Relaxed structures: K2InBiBr6

In K2InBiBr6, every K atom was replaced by Li or Na. Each began in the structure of K2InBiBr6, and the atoms and the lattice relaxed within its symmetry.

K2InBiBr6 (R3), relaxed in r2SCAN (GPAW):
{"group": "R3", "cell": {"a": 8.047, "c": 20.787}, "sites": [["Bi", "3a", 0, 0, 0.6982], ["Br", "9b", 0.0096, 0.395, 0.4399], ["Br", "9b", 0.0672, 0.6978, 0.2795], ["In", "3a", 0, 0, 0.2049], ["K", "3a", 0, 0, 0.0001], ["K", "3a", 0, 0, 0.4909]]}

K2InBiBr6 (R3), relaxed in TM (VASP):
{"group": "R3", "cell": {"a": 8.038, "c": 20.155}, "sites": [["Bi", "3a", 0, 0, 0.301], ["Br", "9b", 0.0272, 0.7334, 0.3885], ["Br", "9b", 0.0622, 0.3401, 0.8912], ["In", "3a", 0, 0, 0.7943], ["K", "3a", 0, 0, 0.0009], ["K", "3a", 0, 0, 0.5124]]}

Li2InBiBr6 (R-3), relaxed in r2SCAN (GPAW):
{"group": "R-3", "cell": {"a": 7.005, "c": 23.524}, "sites": [["Bi", "3b", 0, 0, 0.5], ["Br", "18f", 0.0007, 0.6574, 0.433], ["In", "3a", 0, 0, 0], ["Li", "6c", 0, 0, 0.1697]]}

Li2InBiBr6 (R-3), relaxed in TM (VASP):
{"group": "R-3", "cell": {"a": 6.879, "c": 23.413}, "sites": [["Bi", "3b", 0, 0, 0.5], ["Br", "18f", 0.0028, 0.6538, 0.4329], ["In", "3a", 0, 0, 0], ["Li", "6c", 0, 0, 0.1679]]}
